Relaxed structures from a DFT study of Ta on Y's site in Y3Al5O12 (Ia-3d)

They can include metastable forms and reference structures, such as a clean host or a free molecule. Learned potentials proposed many of the starting structures, and made any amorphous part.

A periodic cell (Al40O96TaY23, charge -1, atomic moments summing to 0.8 μB), relaxed in r2SCAN:
160
Lattice="0 0 -12.0104 0 12.0104 0 12.0104 0 0" pbc="T T T"
Y 2.96 1.468 -11.955
Al 9.004 1.5 -12.001
Al 3.004 4.489 -12.003
Y 9.028 4.5 -11.992
Al 0.007 5.994 -11.999
Al 9.014 7.503 -12.009
Al 2.994 10.491 -12
Y 9.009 10.509 -12.008
Al 0.012 11.995 -11.973
O 5.396 1.778 -11.63
O 6.613 4.209 -11.641
O 0.607 7.79 -11.646
O 11.386 10.218 -11.647
O 7.784 0.367 -11.412
O 4.226 5.622 -11.408
O 10.23 6.377 -11.401
O 1.766 11.594 -11.394
O 9.616 2.623 -10.785
O 2.396 3.368 -10.779
O 8.416 8.639 -10.794
O 3.643 9.357 -10.809
Y 0.042 2.947 -10.474
Al 6.008 2.994 -10.508
Al 0.014 9.02 -10.52
Y 6.015 9.003 -10.516
O 11.687 0.611 -10.178
O 0.382 5.403 -10.22
O 6.386 6.602 -10.227
O 5.639 11.403 -10.226
O 3.328 1.172 -9.62
O 8.658 4.793 -9.606
O 2.648 7.208 -9.636
O 9.383 10.811 -9.623
O 1.275 9.646 -9.454
O 7.228 2.404 -9.375
O 4.786 3.583 -9.378
O 10.824 8.429 -9.374
Al 4.492 0.006 -9.024
Y 7.506 0 -9.008
Al 10.521 0.016 -9.012
Al 2.991 2.966 -8.993
Al 9.022 3.006 -9.001
Al 1.517 6.001 -9.006
Y 4.512 5.995 -9.011
Al 7.522 6.007 -9.008
Y 10.538 6.028 -8.994
Al 3.025 8.998 -9.029
Al 9.035 9.022 -9.004
Ta 1.501 11.858 -8.849
O 4.808 8.392 -8.651
O 7.23 9.616 -8.653
O 1.237 2.378 -8.589
O 10.812 3.6 -8.629
O 9.373 1.219 -8.401
O 2.647 4.784 -8.399
O 8.652 7.228 -8.408
O 3.403 10.783 -8.413
O 5.629 0.616 -7.808
O 6.384 5.399 -7.798
O 0.391 6.59 -7.791
O 11.608 11.417 -7.777
Al 0.008 2.99 -7.488
Y 6.004 3.001 -7.506
Al 6.017 9.011 -7.518
Y 0.103 9.127 -7.52
O 2.417 8.582 -7.261
O 3.627 2.639 -7.215
O 8.406 3.378 -7.214
O 9.595 9.403 -7.225
O 1.727 0.447 -6.641
O 10.231 5.638 -6.607
O 4.229 6.366 -6.61
O 7.783 11.656 -6.613
O 11.368 1.801 -6.354
O 0.607 4.217 -6.36
O 6.613 7.795 -6.382
O 5.417 10.228 -6.399
Y 2.899 10.523 -6.124
Al 11.986 0.021 -5.993
Al 2.988 1.513 -6.017
Y 8.997 1.509 -5.999
Y 3 4.504 -6.005
Al 9.013 4.513 -6.001
Al 0.011 6.025 -6.013
Al 6.014 6.01 -6.008
Al 3.015 7.504 -6.009
Y 9.041 7.527 -6.021
Al 8.995 10.521 -6.007
Al 5.978 12.008 -6.019
O 6.597 1.787 -5.636
O 5.408 4.222 -5.633
O 11.418 7.807 -5.646
O 0.585 10.264 -5.578
O 4.188 0.367 -5.426
O 7.8 5.648 -5.402
O 1.8 6.372 -5.394
O 10.204 11.653 -5.386
O 2.396 2.638 -4.787
O 9.603 3.381 -4.777
O 3.594 8.649 -4.805
O 8.398 9.385 -4.792
Al 5.999 3.002 -4.5
Y 12.004 3.011 -4.494
Y 5.972 9.024 -4.524
Al 11.997 9.011 -4.5
O 0.355 0.628 -4.205
O 11.642 5.41 -4.216
O 5.632 6.61 -4.22
O 6.36 11.412 -4.225
O 8.627 1.22 -3.598
O 3.371 4.783 -3.597
O 9.38 7.223 -3.607
O 2.612 10.794 -3.587
O 4.782 2.394 -3.374
O 7.212 3.607 -3.364
O 1.202 8.395 -3.369
O 10.783 9.612 -3.362
Al 7.491 0.001 -3.004
Y 10.5 0.004 -2.99
Al 2.995 2.992 -2.991
Al 9 3.005 -2.993
Y 1.501 6.006 -3.004
Al 4.504 6.001 -3.004
Y 7.506 6.014 -3.012
Al 10.509 6.007 -2.999
Al 2.99 9.015 -3.022
Al 8.998 9.011 -3.007
Al 1.485 12.009 -2.997
Y 4.474 11.998 -3.024
O 10.786 2.401 -2.619
O 1.208 3.606 -2.624
O 7.213 8.404 -2.645
O 4.782 9.61 -2.635
O 2.62 1.212 -2.399
O 9.374 4.793 -2.392
O 3.371 7.219 -2.408
O 8.628 10.801 -2.395
O 6.355 0.6 -1.79
O 5.638 5.394 -1.79
O 11.642 6.599 -1.78
O 0.353 11.402 -1.783
Y 5.985 2.985 -1.496
Al 12.008 2.996 -1.486
Y 0.002 9.008 -1.501
Al 6 9.004 -1.51
O 8.399 2.635 -1.205
O 3.602 3.351 -1.202
O 9.604 8.636 -1.219
O 2.396 9.361 -1.214
O 10.226 0.371 -0.579
O 1.794 5.627 -0.604
O 7.8 6.367 -0.604
O 4.203 11.633 -0.596
O 0.605 1.772 -0.365
O 5.409 7.781 -0.378
O 6.607 10.217 -0.376
O 11.411 4.205 -0.347
Al 6.012 5.996 -0.002
Y 3.008 7.497 -0.009
Al 5.991 12.004 -0.003

A periodic cell (Al40O96TaY23, charge +1, atomic moments summing to 0.8 μB), relaxed in r2SCAN:
160
Lattice="0 0 -12.0104 0 12.0104 0 12.0104 0 0" pbc="T T T"
Y 2.984 1.496 -12.009
Al 9.002 1.497 -12.001
Al 3.001 4.498 -11.993
Y 9.013 4.497 -12.008
Al 0.002 6.001 -12.007
Al 6.005 6.001 -12.009
Al 3.003 10.497 -11.986
Al 0.01 11.991 -12.006
Al 5.994 12.006 -12.008
O 11.405 10.227 -11.662
O 5.374 1.775 -11.617
O 6.608 4.211 -11.635
O 0.611 7.799 -11.63
O 7.782 0.365 -11.401
O 4.215 5.632 -11.387
O 10.228 6.37 -11.405
O 1.807 11.618 -11.273
O 9.639 2.609 -10.783
O 2.394 3.353 -10.774
O 8.415 8.641 -10.798
O 3.607 9.357 -10.791
Y 0.018 3.002 -10.503
Al 6.01 2.993 -10.505
Al 0 9.033 -10.522
Y 6.013 8.997 -10.512
O 11.761 0.521 -10.163
O 0.37 5.387 -10.222
O 6.371 6.613 -10.216
O 5.615 11.405 -10.217
O 8.649 4.786 -9.61
O 2.611 7.236 -9.601
O 9.398 10.801 -9.614
O 3.252 1.155 -9.53
O 7.23 2.393 -9.373
O 4.777 3.567 -9.377
O 10.819 8.413 -9.377
O 1.195 9.747 -9.401
Ta 1.501 -0.001 -9.007
Al 4.492 0 -9.008
Y 7.506 0 -9.008
Al 10.521 0 -9.008
Al 2.992 2.999 -8.988
Al 9.019 3.001 -9.003
Al 1.492 6.005 -9.008
Y 4.499 6.005 -9.008
Al 7.513 6.005 -9.008
Y 10.514 6.006 -9.007
Al 2.993 9.012 -9.027
Al 9.019 9.01 -9.012
O 1.196 2.265 -8.615
O 10.819 3.599 -8.638
O 4.777 8.443 -8.639
O 7.23 9.617 -8.643
O 3.253 10.854 -8.486
O 9.398 1.21 -8.403
O 2.611 4.775 -8.414
O 8.649 7.224 -8.405
O 11.76 11.488 -7.852
O 5.615 0.605 -7.798
O 6.371 5.398 -7.8
O 0.37 6.624 -7.793
Al 0 2.978 -7.494
Y 6.013 3.013 -7.504
Y 0.018 9.01 -7.512
Al 6.011 9.017 -7.511
O 3.608 2.654 -7.224
O 8.415 3.37 -7.218
O 2.394 8.657 -7.242
O 9.638 9.402 -7.233
O 1.807 0.392 -6.744
O 10.228 5.641 -6.61
O 4.215 6.378 -6.628
O 7.783 11.646 -6.615
O 11.405 1.783 -6.354
O 0.611 4.212 -6.385
O 6.608 7.8 -6.381
O 5.374 10.236 -6.399
Al 0.01 0.019 -6.009
Al 5.994 0.005 -6.007
Al 3.003 1.514 -6.03
Y 9 1.504 -5.995
Y 3.004 4.51 -5.992
Al 9.014 4.508 -6.002
Al 0.002 6.01 -6.008
Al 6.005 6.01 -6.007
Al 3.001 7.513 -6.023
Y 9.013 7.514 -6.007
Y 2.984 10.514 -6.006
Al 9.002 10.514 -6.014
O 0.609 10.245 -5.654
O 6.597 1.79 -5.638
O 5.399 4.223 -5.634
O 11.413 7.81 -5.644
O 4.194 0.37 -5.409
O 7.795 5.642 -5.405
O 1.788 6.38 -5.411
O 10.236 11.642 -5.44
O 2.392 2.622 -4.796
O 9.614 3.374 -4.784
O 3.599 8.647 -4.807
O 8.404 9.384 -4.796
Al 5.999 3.006 -4.5
Y 12.008 3.015 -4.498
Al 0.001 9.026 -4.51
Y 6 9.01 -4.511
O 0.392 0.594 -4.233
O 11.646 5.403 -4.22
O 5.631 6.613 -4.22
O 6.364 11.409 -4.222
O 8.642 1.208 -3.61
O 3.366 4.787 -3.605
O 9.381 7.223 -3.611
O 2.632 10.796 -3.621
O 4.784 2.398 -3.367
O 7.218 3.602 -3.366
O 1.214 8.413 -3.378
O 10.798 9.631 -3.375
Al 1.511 0 -3.003
Y 4.498 0.001 -3.002
Al 7.5 0 -3.003
Y 10.513 0 -3.002
Al 3 3 -2.998
Al 9.007 3.001 -2.998
Y 1.501 6.005 -3.003
Al 4.501 6.005 -3.003
Y 7.506 6.005 -3.003
Al 10.51 6.005 -3.002
Al 3 9.011 -3.007
Al 9.007 9.009 -3.007
O 10.798 2.38 -2.629
O 1.214 3.597 -2.628
O 7.218 8.408 -2.64
O 4.785 9.613 -2.638
O 2.632 1.214 -2.384
O 9.381 4.788 -2.395
O 3.366 7.223 -2.401
O 8.641 10.802 -2.395
O 6.364 0.603 -1.784
O 5.631 5.397 -1.785
O 11.646 6.607 -1.785
O 0.392 11.417 -1.772
Al 0.001 2.985 -1.495
Y 6 3.001 -1.494
Al 5.999 9.004 -1.506
Y 12.008 8.995 -1.507
O 8.405 2.627 -1.208
O 3.599 3.364 -1.198
O 9.614 8.636 -1.221
O 2.392 9.388 -1.209
O 10.236 0.369 -0.565
O 1.788 5.63 -0.595
O 7.795 6.368 -0.6
O 4.194 11.641 -0.595
O 0.608 1.766 -0.35
O 11.413 4.201 -0.361
O 5.398 7.787 -0.372
O 6.598 10.22 -0.367
Y 3.004 7.501 -0.013
Al 9.014 7.502 -0.004
Y 9 10.506 -0.011

A periodic cell (Al20O48TaY11, charge +2), relaxed in HSE06:
80
Lattice="6.0052 6.0052 -6.0052 6.0052 6.0052 6.0052 6.0052 -6.0052 -6.0052" pbc="T T T"
O 11.837 0.495 -10.141
Al 10.536 -0.001 -9.011
Al 9.021 2.999 -8.997
O 13.182 2.202 -8.656
O 9.409 1.203 -8.405
Al 12.002 2.955 -7.508
O 8.416 3.386 -7.199
O 7.783 -0.363 -6.605
O 6.612 -4.227 -6.353
O 11.418 1.768 -6.352
O 12.605 4.192 -6.392
Al 8.999 -1.5 -6.001
Al 12.014 0.008 -5.997
Y 8.994 1.5 -6.009
Al 9.019 4.502 -5.961
Y 15.004 4.502 -6.009
Al 12 5.991 -6.004
O 6.6 1.813 -5.621
O 10.23 -0.367 -5.429
O 13.789 6.366 -5.41
O 7.84 5.648 -5.204
O 8.405 -2.659 -4.786
O 14.421 2.616 -4.819
O 9.604 3.345 -4.774
Y 6.013 -2.952 -4.528
Y 12.025 3.001 -4.504
Al 5.996 3.052 -4.507
O 6.361 -0.611 -4.224
O 12.407 0.585 -4.237
O 11.612 5.398 -4.21
O 8.616 1.23 -3.592
O 15.415 4.801 -3.613
O 9.185 7.134 -3.501
O 4.823 2.409 -3.361
O 7.174 3.816 -3.359
O 13.237 8.409 -3.369
Al 9 -2.994 -2.996
Y 4.501 -0.001 -3.006
Al 7.491 0 -3.006
Y 10.512 -0.002 -3.004
Al 9.008 2.99 -3.014
Ta 7.51 5.998 -3.002
Al 10.486 6.004 -3.005
Y 13.511 6.005 -3.003
O 4.822 -2.411 -2.65
O 10.792 2.422 -2.638
O 13.238 3.6 -2.643
O 9.192 4.868 -2.51
O 8.615 -1.229 -2.419
O 2.648 1.219 -2.394
O 5.826 5.509 -1.871
O 6.361 0.611 -1.787
O 11.611 6.612 -1.801
Y 6.012 2.949 -1.486
Al 12.022 2.995 -1.506
Y 12.023 9.006 -1.505
O 8.405 2.657 -1.226
O 3.637 3.397 -1.218
O 9.604 8.663 -1.238
O 7.843 6.358 -0.817
O 4.19 -0.358 -0.597
O 10.232 0.366 -0.58
O 11.379 4.218 -0.397
Y 2.997 1.517 -0.056
Al 9.02 7.507 -0.053
Al 9 1.498 -0.01
Y 9.005 4.485 0.05
Al 11.999 6.018 -0.006
O 6.61 4.225 0.341
O 11.418 10.242 0.342
O 5.373 1.787 0.391
O 10.193 6.361 0.591
O 9.643 2.606 1.213
Al 6.015 3.009 1.5
O 8.653 4.784 2.387
O 4.784 3.58 2.632
Al 7.526 6.004 2.999
Al 9.022 9.01 2.986
O 6.401 5.417 4.228
Al 6.014 5.995 5.991

A periodic cell (Al20O48TaY11, charge +1, net moment 1 μB), relaxed in HSE06:
80
Lattice="6.0052 6.0052 -6.0052 6.0052 6.0052 6.0052 6.0052 -6.0052 -6.0052" pbc="T T T"
O 11.766 0.527 -10.163
Al 10.525 -0.001 -9.011
O 13.2 2.266 -8.635
O 9.391 1.207 -8.411
Al 12.007 2.968 -7.503
O 8.412 3.376 -7.207
O 7.79 -0.366 -6.605
O 6.615 -4.228 -6.359
O 11.406 1.779 -6.354
O 12.609 4.201 -6.383
Al 9.003 -1.504 -6
Al 12.02 0.011 -6.013
Y 9.003 1.498 -6.01
Al 9.014 4.496 -5.975
Y 15.011 4.505 -6.007
Al 6.016 5.992 -6.003
O 6.604 1.803 -5.632
O 10.23 -0.369 -5.423
O 13.796 6.37 -5.411
O 7.82 5.627 -5.271
O 8.402 -2.653 -4.785
O 14.417 2.627 -4.809
O 9.615 3.347 -4.785
Y 6.014 -2.996 -4.509
Al 6.002 3.036 -4.513
Y 12.018 3.004 -4.503
O 6.365 -0.61 -4.22
O 12.396 0.592 -4.23
O 11.63 5.403 -4.213
O 8.627 1.224 -3.598
O 15.396 4.797 -3.606
O 9.256 7.156 -3.535
O 4.814 2.409 -3.367
O 7.195 3.741 -3.382
O 13.23 8.409 -3.372
Al 3.012 -3.003 -3.003
Y 4.502 0 -3.006
Al 7.497 0 -3.006
Y 10.512 -0.001 -3.005
Al 3.012 3.001 -3.008
Al 9.002 3.007 -3.018
Ta 7.51 6.003 -3.005
Al 10.497 6.004 -3.005
Y 13.511 6.004 -3.005
Al 9.001 9.002 -2.994
O 4.814 -2.411 -2.644
O 10.792 2.417 -2.636
O 13.231 3.599 -2.639
O 9.257 4.851 -2.476
O 8.626 -1.225 -2.413
O 2.645 1.214 -2.395
O 5.76 5.476 -1.852
O 6.365 0.609 -1.791
O 11.63 6.606 -1.798
Y 6.014 2.995 -1.505
Al 12.018 2.994 -1.501
Y 12.017 9.005 -1.506
O 8.401 2.651 -1.227
O 3.623 3.382 -1.212
O 9.614 8.661 -1.227
O 7.821 6.383 -0.743
O 4.198 -0.364 -0.597
O 10.23 0.368 -0.587
O 11.393 4.211 -0.382
Al 5.998 -0.004 -0.003
Y 2.996 1.498 -0.011
Al 9.004 1.502 -0.011
Y 9.003 4.506 0.004
Al 12.003 6.007 -0.002
Al 9.014 7.513 -0.037
O 6.615 4.225 0.347
O 11.406 10.231 0.343
O 5.388 1.793 0.376
O 10.202 6.368 0.591
O 9.628 2.622 1.206
Al 6.013 3.01 1.496
O 8.65 4.789 2.389
O 4.786 3.586 2.631
Al 7.519 6.004 2.999
O 6.39 5.411 4.224

A periodic cell (Al20O48TaY11, net moment 2 μB), relaxed in HSE06:
80
Lattice="6.0052 6.0052 -6.0052 6.0052 6.0052 6.0052 6.0052 -6.0052 -6.0052" pbc="T T T"
O 11.693 0.634 -10.184
Al 10.535 -0.001 -9.011
O 13.25 2.339 -8.629
O 9.386 1.205 -8.406
Al 12.025 2.973 -7.51
O 8.411 3.37 -7.208
O 7.793 -0.36 -6.611
O 6.615 -4.22 -6.379
O 11.4 1.779 -6.372
O 12.61 4.202 -6.376
Al 9.003 -1.503 -6.012
Y 9.009 1.501 -6.007
Al 8.996 4.503 -5.979
Y 15.014 4.502 -6.009
Al 6.009 6.005 -5.992
O 6.605 1.802 -5.64
O 10.225 -0.371 -5.421
O 13.798 6.364 -5.405
O 7.77 5.622 -5.344
O 8.401 -2.632 -4.791
O 14.416 2.634 -4.808
O 9.621 3.366 -4.785
Y 6.027 -3.021 -4.504
Al 6.02 3.031 -4.506
Y 12.013 3.001 -4.507
O 6.368 -0.595 -4.22
O 12.38 0.599 -4.221
O 11.635 5.399 -4.212
O 8.642 1.215 -3.606
O 15.391 4.799 -3.611
O 9.328 7.177 -3.64
O 4.816 2.411 -3.369
O 7.245 3.666 -3.388
O 13.228 8.404 -3.365
Al 3.015 -3.004 -3.004
Y 4.504 -0.001 -3.006
Al 7.505 -0.001 -3.006
Y 10.511 -0.001 -3.006
Al 3.015 3.002 -3.007
Al 9.008 3.018 -3.005
Ta 7.508 6.004 -3.005
Al 10.487 6.004 -3.005
Y 13.513 6.004 -3.005
Al 9.007 8.991 -3.006
O 4.816 -2.413 -2.642
O 10.796 2.414 -2.635
O 13.228 3.605 -2.646
O 8.642 -1.216 -2.405
O 2.643 1.214 -2.411
O 9.328 4.831 -2.371
O 6.368 0.593 -1.791
O 5.688 5.37 -1.833
O 11.635 6.61 -1.8
Y 6.026 3.019 -1.508
Al 12.018 3.005 -1.504
Y 12.013 9.008 -1.503
O 8.401 2.631 -1.22
O 3.605 3.366 -1.212
O 9.621 8.643 -1.227
O 7.77 6.387 -0.668
O 4.195 -0.365 -0.594
O 10.226 0.37 -0.59
O 11.411 4.211 -0.368
Al 5.996 -0.002 -0.003
Y 2.984 1.496 0.015
Al 9.003 1.501 0
Y 8.99 4.508 -0.02
Al 6.009 6.004 -0.019
Al 12.001 6.006 -0.003
Al 8.996 7.505 -0.032
O 5.406 1.793 0.362
O 6.615 4.218 0.368
O 11.4 10.23 0.361
O 10.2 6.369 0.588
O 9.61 2.637 1.206
Al 6.013 2.998 1.498
O 8.648 4.79 2.405
O 4.791 3.589 2.63
Al 7.511 6.005 3
O 6.375 5.405 4.215

A periodic cell (Al20O48TaY11, charge -1, net moment 1 μB), relaxed in HSE06:
80
Lattice="6.0052 6.0052 -6.0052 6.0052 6.0052 6.0052 6.0052 -6.0052 -6.0052" pbc="T T T"
O 11.701 0.617 -10.172
Al 10.531 0.021 -9.013
O 13.243 2.386 -8.602
O 9.378 1.224 -8.414
Al 12.022 2.991 -7.494
O 8.415 3.363 -7.207
O 7.802 -0.355 -6.607
O 6.622 -4.221 -6.369
O 11.384 1.798 -6.355
O 12.621 4.211 -6.358
Al 9.004 -1.5 -5.996
Al 11.999 0.019 -5.989
Y 9.01 1.504 -6.006
Al 9.012 4.501 -5.989
Y 15.022 4.511 -6
Al 6.035 6 -5.966
O 6.603 1.793 -5.642
O 10.216 -0.363 -5.383
O 7.79 5.612 -5.398
O 13.815 6.373 -5.398
O 8.402 -2.631 -4.776
O 14.432 2.65 -4.784
O 9.645 3.365 -4.791
Y 6.022 -3.036 -4.486
Al 6.022 3.02 -4.509
Y 12.022 3.014 -4.496
O 6.377 -0.588 -4.216
O 12.381 0.625 -4.201
O 11.655 5.419 -4.217
O 8.652 1.21 -3.618
O 15.393 4.809 -3.601
O 9.334 7.178 -3.613
O 4.827 2.429 -3.36
O 7.279 3.646 -3.439
O 13.223 8.41 -3.361
Y 4.511 0.014 -3.006
Al 7.514 0.001 -3
Y 10.516 -0.003 -2.989
Al 3.031 3.013 -2.982
Al 9.031 3.002 -3.012
Al 10.503 6.019 -3.015
Y 13.519 6.013 -3
Al 8.994 8.975 -2.988
Ta 7.514 5.848 -2.82
O 4.811 -2.404 -2.629
O 10.815 2.394 -2.63
O 13.231 3.615 -2.638
O 8.654 -1.207 -2.39
O 2.646 1.223 -2.404
O 9.419 4.786 -2.393
O 6.381 0.581 -1.79
O 5.606 5.411 -1.768
O 11.645 6.613 -1.797
Al 12.027 3.005 -1.493
Y 6.114 3.134 -1.511
Y 12.017 9.012 -1.498
O 8.423 2.583 -1.241
O 3.588 3.375 -1.197
O 9.629 8.651 -1.207
O 4.217 -0.365 -0.591
O 10.243 0.366 -0.573
O 7.747 6.454 -0.627
O 11.439 4.21 -0.361
Y 8.914 4.525 -0.118
Al 6.011 0.022 -0.01
Y 3.001 1.491 0.04
Al 9.026 1.504 0.01
Al 11.997 5.995 0
Al 9.008 7.523 -0.005
O 5.421 1.807 0.36
O 6.603 4.254 0.431
O 11.403 10.225 0.366
O 10.202 6.373 0.584
O 9.608 2.651 1.206
Al 6.001 3.001 1.509
O 8.648 4.802 2.43
O 4.782 3.583 2.646
Al 9.018 3.021 2.99
Al 7.515 6.011 3.012
O 6.372 5.4 4.216

A periodic cell (Al20O48TaY11, charge -2), relaxed in HSE06:
80
Lattice="6.0052 6.0052 -6.0052 6.0052 6.0052 6.0052 6.0052 -6.0052 -6.0052" pbc="T T T"
O 11.612 0.68 -10.275
Al 10.578 0.034 -9.036
O 13.252 2.308 -8.547
O 9.39 1.216 -8.426
Al 12.011 2.974 -7.479
O 8.417 3.354 -7.232
O 7.796 -0.361 -6.607
O 6.626 -4.209 -6.404
O 11.321 1.812 -6.34
O 12.616 4.199 -6.348
Al 8.98 -1.516 -5.99
Al 5.997 0.003 -5.997
Y 9.005 1.501 -6.028
Al 9.015 4.494 -6.013
Y 15.03 4.502 -5.983
Al 6.038 6.01 -5.972
Al 11.938 0.011 -5.926
O 6.621 1.815 -5.626
O 7.802 5.629 -5.501
O 10.183 -0.379 -5.374
O 13.818 6.369 -5.393
O 8.378 -2.649 -4.771
O 14.472 2.64 -4.811
O 9.626 3.332 -4.83
Y 5.997 -3.057 -4.507
Al 6.037 3.044 -4.49
Y 12.005 3.006 -4.497
O 6.377 -0.594 -4.222
O 11.648 5.445 -4.193
O 12.321 0.629 -4.15
O 9.346 7.181 -3.656
O 8.635 1.196 -3.622
O 15.419 4.809 -3.59
O 7.278 3.676 -3.407
O 13.224 8.401 -3.367
O 4.845 2.437 -3.339
Y 4.506 0.021 -3.027
Al 7.501 -0.01 -2.999
Y 10.498 -0.006 -2.959
Al 3.043 3.01 -3.004
Al 9.018 2.963 -3.04
Y 13.525 6.01 -3.009
Al 9.001 8.964 -2.992
Al 10.479 6.03 -2.938
O 13.231 3.615 -2.661
O 4.83 -2.413 -2.639
O 10.815 2.356 -2.637
O 9.5 4.639 -2.518
Ta 7.713 5.936 -2.528
O 8.624 -1.23 -2.404
O 2.645 1.226 -2.417
O 6.376 0.568 -1.787
O 5.677 5.481 -1.767
O 11.681 6.635 -1.779
Al 12.018 3.011 -1.516
Y 6.14 3.151 -1.496
Y 12.021 9.021 -1.493
O 8.406 2.568 -1.248
O 3.583 3.381 -1.199
O 9.661 8.705 -1.218
O 4.232 -0.378 -0.601
O 10.222 0.36 -0.612
O 11.452 4.22 -0.376
O 7.599 6.514 -0.412
Y 8.94 4.595 -0.198
Al 9.024 7.489 -0.096
Al 6.006 0.016 0.002
Y 3.003 1.474 0.024
Al 9.025 1.512 0.007
O 5.422 1.801 0.348
O 6.569 4.249 0.447
O 11.41 10.234 0.376
O 10.235 6.403 0.615
O 9.607 2.664 1.195
Al 5.997 2.986 1.509
O 8.647 4.807 2.451
O 4.777 3.576 2.637
Al 9.018 3.021 2.969
Al 7.503 6.012 3.012
O 6.359 5.383 4.209

A periodic cell (Al20O48TaY11, charge +2), relaxed in DD-RSH-CAM:
80
Lattice="6.0052 6.0052 -6.0052 6.0052 6.0052 6.0052 6.0052 -6.0052 -6.0052" pbc="T T T"
O 11.84 0.474 -10.137
Al 10.535 0 -9.011
Al 9.024 2.999 -8.999
O 13.18 2.208 -8.651
O 9.406 1.201 -8.419
Al 12 2.953 -7.507
O 8.431 3.383 -7.196
O 7.784 -0.361 -6.59
O 6.595 -4.226 -6.352
O 12.59 4.191 -6.389
O 11.432 1.769 -6.349
Al 9 -1.501 -6.002
Al 12.013 0.01 -5.997
Y 8.999 1.502 -6.006
Al 9.021 4.5 -5.959
Y 15.003 4.503 -6.01
Al 11.997 5.992 -6.006
O 6.586 1.815 -5.626
O 10.228 -0.366 -5.446
O 13.789 6.365 -5.426
O 7.842 5.645 -5.212
O 8.421 -2.66 -4.786
O 14.436 2.619 -4.822
O 9.59 3.342 -4.775
Y 6.024 -2.956 -4.517
Y 12.023 3 -4.511
Al 5.995 3.055 -4.51
O 6.358 -0.601 -4.222
O 12.406 0.568 -4.233
O 11.615 5.414 -4.207
O 8.615 1.227 -3.575
O 15.412 4.802 -3.598
O 9.181 7.13 -3.479
O 4.828 2.423 -3.359
O 7.17 3.811 -3.362
O 13.236 8.425 -3.365
Al 9.001 -2.992 -2.993
Y 4.507 -0.002 -3.005
Al 7.487 0 -3.005
Y 10.509 -0.002 -3.006
Al 3.02 3.004 -3.018
Al 9.009 2.99 -3.016
Ta 7.508 5.999 -3.003
Al 10.486 6.004 -3.005
Y 13.515 6.004 -3.007
O 4.825 -2.424 -2.652
O 10.794 2.44 -2.641
O 13.237 3.583 -2.647
O 9.187 4.873 -2.531
O 8.616 -1.225 -2.435
O 2.654 1.215 -2.406
O 5.83 5.529 -1.875
O 6.357 0.601 -1.789
O 11.615 6.596 -1.804
Y 6.022 2.952 -1.489
Al 12.021 2.995 -1.506
Y 12.021 9.009 -1.503
O 8.422 2.658 -1.226
O 3.62 3.387 -1.212
O 9.59 8.667 -1.236
O 7.845 6.36 -0.812
O 4.185 -0.354 -0.583
O 10.23 0.365 -0.564
O 11.395 4.21 -0.388
Y 2.987 1.512 -0.05
Al 9.021 7.507 -0.056
Al 9.001 1.498 -0.009
Y 8.994 4.489 0.046
Al 11.997 6.016 -0.005
O 6.594 4.225 0.341
O 11.431 10.241 0.337
O 5.389 1.793 0.384
O 10.189 6.357 0.576
O 9.627 2.616 1.206
Al 6.014 3.009 1.501
O 8.659 4.788 2.398
O 4.786 3.563 2.635
Al 7.529 6.004 2.999
O 6.399 5.435 4.224
Al 6.013 5.993 5.991

A periodic cell (Al20O48TaY11, charge +1, net moment 1 μB), relaxed in DD-RSH-CAM:
80
Lattice="6.0052 6.0052 -6.0052 6.0052 6.0052 6.0052 6.0052 -6.0052 -6.0052" pbc="T T T"
O 11.77 0.509 -10.159
Al 10.525 -0.001 -9.011
Al 15.005 2.997 -8.998
O 13.199 2.278 -8.635
O 9.389 1.205 -8.425
Al 12.007 2.968 -7.503
O 8.427 3.374 -7.205
O 7.792 -0.364 -6.591
O 6.598 -4.226 -6.358
O 11.422 1.78 -6.353
O 12.594 4.199 -6.38
Al 9.004 -1.505 -6.002
Al 12.02 0.012 -6.013
Y 9.004 1.499 -6.009
Al 9.014 4.497 -5.974
Y 15.009 4.505 -6.007
Al 6.016 5.991 -6.003
O 6.589 1.805 -5.636
O 10.227 -0.367 -5.441
O 13.797 6.368 -5.426
O 7.822 5.629 -5.284
O 8.418 -2.654 -4.786
O 14.433 2.629 -4.812
O 9.6 3.346 -4.786
Y 6.024 -2.998 -4.507
Al 6.002 3.036 -4.513
Y 12.017 3.003 -4.506
O 6.361 -0.598 -4.217
O 12.393 0.577 -4.226
O 11.632 5.419 -4.211
O 8.628 1.22 -3.583
O 15.395 4.799 -3.592
O 9.251 7.152 -3.516
O 4.818 2.424 -3.363
O 7.193 3.728 -3.381
O 13.229 8.424 -3.368
Al 3.013 -3.002 -3.004
Y 4.506 -0.001 -3.006
Al 7.495 -0.001 -3.005
Y 10.51 -0.001 -3.006
Al 3.013 3.001 -3.008
Al 9.001 3.006 -3.018
Ta 7.508 6.004 -3.005
Al 10.496 6.004 -3.005
Y 13.514 6.005 -3.006
O 4.817 -2.425 -2.648
O 10.795 2.434 -2.64
O 13.229 3.584 -2.643
O 9.252 4.855 -2.495
O 8.628 -1.221 -2.428
O 2.65 1.211 -2.409
O 5.764 5.494 -1.857
O 6.361 0.596 -1.794
O 11.632 6.59 -1.8
Y 6.024 2.996 -1.503
Al 12.018 2.995 -1.502
Y 12.017 9.005 -1.506
O 8.418 2.652 -1.226
O 3.609 3.376 -1.208
O 9.6 8.663 -1.225
O 7.823 6.38 -0.729
O 4.194 -0.358 -0.581
O 10.227 0.366 -0.57
O 11.406 4.207 -0.377
Al 5.998 -0.003 -0.004
Y 2.987 1.501 -0.008
Al 9.004 1.503 -0.009
Y 8.992 4.502 0.002
Al 12.003 6.006 -0.002
Al 9.014 7.512 -0.038
O 6.598 4.224 0.347
O 11.421 10.229 0.341
O 5.401 1.797 0.371
O 10.199 6.362 0.575
O 9.615 2.628 1.202
Al 6.012 3.008 1.496
O 8.655 4.793 2.403
O 4.789 3.569 2.634
Al 7.521 6.004 2.999
O 6.388 5.427 4.22
